Relaxed structures: AgIn

Films of AgIn with (100) faces were cut to different thicknesses. Each has the bulk's composition, and bare surfaces. Indices refer to the conventional cell of the ordered crystal (P21/m). The in-plane lattice was held at the bulk's, and all atoms relaxed.

AgIn (P21/m), relaxed in PBEsol:
{"group": "P2_1/m", "cell": {"a": 3.388, "b": 4.516, "c": 5.56, "beta": 107.34}, "sites": [["Ag", "2e", 0.0794, 0.75, 0.1589], ["In", "2e", 0.3492, 0.75, 0.6918]]}

The (100) surface of AgIn (P21/m), 6.5 Å film, relaxed in PBEsol:
8
Lattice="5.5595 0 0 0 4.5155 0 0 0 18.4984" pbc="T T F"
In 4.355 1.129 7.037
Ag 1.567 1.129 7.451
Ag 0.067 3.387 8.172
In 2.846 3.387 8.398
In 0.212 1.129 10.1
Ag 2.99 1.129 10.327
Ag 1.49 3.387 11.048
In 4.262 3.387 11.461

The (100) surface of AgIn (P21/m), 9.7 Å film, relaxed in PBEsol:
12
Lattice="5.5595 0 0 0 4.5155 0 0 0 21.7384" pbc="T T F"
In 4.45 1.129 6.795
Ag 1.73 1.129 7.546
Ag 0.19 3.387 8.087
In 3.006 3.387 8.646
In 5.532 1.129 9.919
Ag 2.806 1.129 10.519
Ag 1.27 3.387 11.219
In 4.104 3.387 11.819
In 1.07 1.129 13.092
Ag 3.886 1.129 13.652
Ag 2.347 3.387 14.192
In 5.187 3.387 14.943

The (100) surface of AgIn (P21/m), 13.0 Å film, relaxed in PBEsol:
16
Lattice="5.5595 0 0 0 4.5155 0 0 0 24.9784" pbc="T T F"
In 4.277 1.129 7.007
Ag 1.552 1.129 7.617
Ag 0.028 3.387 8.165
In 2.821 3.387 8.681
In 5.457 1.129 10.036
Ag 2.753 1.129 10.587
Ag 1.212 3.387 11.23
In 4.033 3.387 11.887
In 1.063 1.129 13.091
Ag 3.883 1.129 13.748
Ag 2.343 3.387 14.392
In 5.198 3.387 14.943
In 2.275 1.129 16.298
Ag 5.068 1.129 16.813
Ag 3.544 3.387 17.361
In 0.818 3.387 17.971
